Relaxed structures: Cd2GeSiP4

In Cd2GeSiP4, one Cd atom in 10 (site 2 of 2) was replaced by Hg or Bi. All runs used one cell of 40 atoms, in which the atoms and the lattice relaxed.

Cd2GeSiP4 (I-4), relaxed in r2SCAN+D3(BJ)-ATM (our DFT code):
{"group": "I-4", "cell": {"a": 5.706, "c": 10.607}, "sites": [["Cd", "2a", 0, 0, 0], ["Cd", "2d", 0, 0.5, 0.75], ["Ge", "2b", 0, 0, 0.5], ["P", "8g", 0.2104, 0.7441, 0.372], ["Si", "2c", 0, 0.5, 0.25]]}

Hg substituting for Cd (site 2 of 2) in Cd2GeSiP4 (I-4), 1 in 10, relaxed in r2SCAN (our DFT code):
{"group": "I-4", "cell": {"a": 12.795, "c": 10.664}, "sites": [["Cd", "2b", 0, 0, 0.5], ["Cd", "8g", 0.0998, 0.8001, 0.2503], ["Cd", "8g", 0.0999, 0.2996, 0.0005], ["Ge", "2a", 0, 0, 0], ["Ge", "8g", 0.1, 0.3004, 0.5001], ["Hg", "2d", 0, 0.5, 0.75], ["P", "8g", 0.0329, 0.1444, 0.8719], ["P", "8g", 0.0449, 0.6665, 0.6278], ["P", "8g", 0.0555, 0.633, 0.1283], ["P", "8g", 0.0676, 0.1555, 0.3722], ["P", "8g", 0.2327, 0.7441, 0.8717], ["Si", "2c", 0, 0.5, 0.25], ["Si", "8g", 0.0999, 0.7997, 0.75]]}

Hg substituting for Cd (site 2 of 2) in Cd2GeSiP4 (I-4), 1 in 10, relaxed in PBEsol (our DFT code):
{"group": "I-4", "cell": {"a": 12.688, "c": 10.678}, "sites": [["Cd", "2b", 0, 0, 0.5], ["Cd", "8g", 0.0997, 0.8002, 0.2503], ["Cd", "8g", 0.1, 0.2995, 0.0006], ["Ge", "2a", 0, 0, 0], ["Ge", "8g", 0.0999, 0.3004, 0.5001], ["Hg", "2d", 0, 0.5, 0.75], ["P", "8g", 0.0343, 0.1452, 0.8718], ["P", "8g", 0.0457, 0.6651, 0.6278], ["P", "8g", 0.0547, 0.6344, 0.1284], ["P", "8g", 0.0662, 0.1548, 0.3722], ["P", "8g", 0.2341, 0.7448, 0.8716], ["Si", "2c", 0, 0.5, 0.25], ["Si", "8g", 0.0998, 0.7997, 0.75]]}

Hg substituting for Cd (site 2 of 2) in Cd2GeSiP4 (I-4), 1 in 10, relaxed in r2SCAN+D3(BJ)-ATM (our DFT code):
{"group": "I-4", "cell": {"a": 12.748, "c": 10.62}, "sites": [["Cd", "2b", 0, 0, 0.5], ["Cd", "8g", 0.0997, 0.8002, 0.2503], ["Cd", "8g", 0.1, 0.2995, 0.0005], ["Ge", "2a", 0, 0, 0], ["Ge", "8g", 0.1, 0.3004, 0.5001], ["Hg", "2d", 0, 0.5, 0.75], ["P", "8g", 0.0331, 0.1444, 0.8719], ["P", "8g", 0.0449, 0.6664, 0.6277], ["P", "8g", 0.0554, 0.6331, 0.1283], ["P", "8g", 0.0675, 0.1555, 0.3723], ["P", "8g", 0.2328, 0.7441, 0.8717], ["Si", "2c", 0, 0.5, 0.25], ["Si", "8g", 0.0998, 0.7997, 0.75]]}

Hg substituting for Cd (site 2 of 2) in Cd2GeSiP4 (I-4), 1 in 10, relaxed in HSE06 (our DFT code):
{"group": "I-4", "cell": {"a": 12.796, "c": 10.673}, "sites": [["Cd", "2b", 0, 0, 0.5], ["Cd", "8g", 0.0997, 0.8003, 0.2503], ["Cd", "8g", 0.1, 0.2996, 0.0005], ["Ge", "2a", 0, 0, 0], ["Ge", "8g", 0.1, 0.3005, 0.5], ["Hg", "2d", 0, 0.5, 0.75], ["P", "8g", 0.0327, 0.1444, 0.872], ["P", "8g", 0.0447, 0.6664, 0.6277], ["P", "8g", 0.0555, 0.6329, 0.1283], ["P", "8g", 0.0678, 0.1556, 0.3724], ["P", "8g", 0.2326, 0.744, 0.8719], ["Si", "2c", 0, 0.5, 0.25], ["Si", "8g", 0.0999, 0.7995, 0.75]]}

Hg substituting for Cd (site 2 of 2) in Cd2GeSiP4 (I-4), 1 in 10, relaxed in LDA (CP2K):
{"group": "I-4", "cell": {"a": 12.592, "c": 10.603}, "sites": [["Cd", "2b", 0, 0, 0.5], ["Cd", "8g", 0.0997, 0.8002, 0.2503], ["Cd", "8g", 0.1001, 0.2995, 0.0005], ["Ge", "2a", 0, 0, 0], ["Ge", "8g", 0.0999, 0.3005, 0.5001], ["Hg", "2d", 0, 0.5, 0.75], ["P", "8g", 0.034, 0.1447, 0.8721], ["P", "8g", 0.0452, 0.6652, 0.6277], ["P", "8g", 0.0551, 0.6341, 0.128], ["P", "8g", 0.0665, 0.1552, 0.3725], ["P", "8g", 0.2339, 0.7443, 0.8719], ["Si", "2c", 0, 0.5, 0.25], ["Si", "8g", 0.0999, 0.7997, 0.75]]}

Bi substituting for Cd (site 2 of 2) in Cd2GeSiP4 (I-4), 1 in 10, relaxed in r2SCAN (our DFT code):
{"group": "I-4", "cell": {"a": 13.0, "c": 10.477}, "sites": [["Bi", "2d", 0, 0.5, 0.75], ["Cd", "2a", 0, 0, 0], ["Cd", "8g", 0.0982, 0.2996, 0.5018], ["Cd", "8g", 0.1043, 0.7955, 0.2518], ["Ge", "2b", 0, 0, 0.5], ["Ge", "8g", 0.0995, 0.2981, 0.9994], ["P", "8g", 0.0341, 0.1424, 0.6284], ["P", "8g", 0.0491, 0.6813, 0.8749], ["P", "8g", 0.0561, 0.6304, 0.3748], ["P", "8g", 0.0604, 0.1576, 0.13], ["P", "8g", 0.2313, 0.7468, 0.627], ["Si", "2c", 0, 0.5, 0.25], ["Si", "8g", 0.101, 0.8089, 0.7479]]}

Bi substituting for Cd (site 2 of 2) in Cd2GeSiP4 (I-4), 1 in 10, relaxed in PBEsol (our DFT code):
{"group": "I-4", "cell": {"a": 12.844, "c": 10.604}, "sites": [["Bi", "2d", 0, 0.5, 0.75], ["Cd", "2b", 0, 0, 0.5], ["Cd", "8g", 0.0979, 0.298, 0.0006], ["Cd", "8g", 0.1026, 0.7969, 0.2495], ["Ge", "2a", 0, 0, 0], ["Ge", "8g", 0.1017, 0.2979, 0.4983], ["P", "8g", 0.0359, 0.144, 0.8714], ["P", "8g", 0.0501, 0.6793, 0.6201], ["P", "8g", 0.0547, 0.6328, 0.1272], ["P", "8g", 0.0615, 0.1548, 0.37], ["P", "8g", 0.2332, 0.7475, 0.872], ["Si", "2c", 0, 0.5, 0.25], ["Si", "8g", 0.1004, 0.8065, 0.7524]]}

Bi substituting for Cd (site 2 of 2) in Cd2GeSiP4 (I-4), 1 in 10, relaxed in r2SCAN+D3(BJ)-ATM (our DFT code):
{"group": "I-4", "cell": {"a": 12.957, "c": 10.422}, "sites": [["Bi", "2d", 0, 0.5, 0.75], ["Cd", "2a", 0, 0, 0], ["Cd", "8g", 0.098, 0.2997, 0.502], ["Cd", "8g", 0.1045, 0.7953, 0.2519], ["Ge", "2b", 0, 0, 0.5], ["Ge", "8g", 0.0995, 0.298, 0.9993], ["P", "8g", 0.0343, 0.1423, 0.6284], ["P", "8g", 0.0492, 0.6814, 0.8748], ["P", "8g", 0.0561, 0.6304, 0.375], ["P", "8g", 0.0601, 0.1576, 0.13], ["P", "8g", 0.2314, 0.747, 0.6268], ["Si", "2c", 0, 0.5, 0.25], ["Si", "8g", 0.1011, 0.8091, 0.7478]]}

Bi substituting for Cd (site 2 of 2) in Cd2GeSiP4 (I-4), 1 in 10, relaxed in HSE06 (our DFT code):
{"group": "I-4", "cell": {"a": 12.999, "c": 10.478}, "sites": [["Bi", "2d", 0, 0.5, 0.75], ["Cd", "2a", 0, 0, 0], ["Cd", "8g", 0.0983, 0.2999, 0.5022], ["Cd", "8g", 0.1042, 0.7955, 0.2511], ["Ge", "2b", 0, 0, 0.5], ["Ge", "8g", 0.0997, 0.2985, 0.999], ["P", "8g", 0.0341, 0.1423, 0.6284], ["P", "8g", 0.0485, 0.6811, 0.8742], ["P", "8g", 0.0561, 0.6304, 0.3749], ["P", "8g", 0.0608, 0.1578, 0.1294], ["P", "8g", 0.2309, 0.7468, 0.6268], ["Si", "2c", 0, 0.5, 0.25], ["Si", "8g", 0.1008, 0.8089, 0.748]]}

Bi substituting for Cd (site 2 of 2) in Cd2GeSiP4 (I-4), 1 in 10, relaxed in LDA (CP2K):
{"group": "I-4", "cell": {"a": 12.781, "c": 10.454}, "sites": [["Bi", "2d", 0, 0.5, 0.75], ["Cd", "2b", 0, 0, 0.5], ["Cd", "8g", 0.0977, 0.2991, 0.9986], ["Cd", "8g", 0.1041, 0.7956, 0.2486], ["Ge", "2a", 0, 0, 0], ["Ge", "8g", 0.1003, 0.2979, 0.4999], ["P", "8g", 0.0356, 0.1427, 0.8716], ["P", "8g", 0.0497, 0.6807, 0.6231], ["P", "8g", 0.0557, 0.6318, 0.1255], ["P", "8g", 0.0598, 0.1567, 0.3703], ["P", "8g", 0.2325, 0.7475, 0.8733], ["Si", "2c", 0, 0.5, 0.25], ["Si", "8g", 0.1009, 0.8086, 0.7524]]}
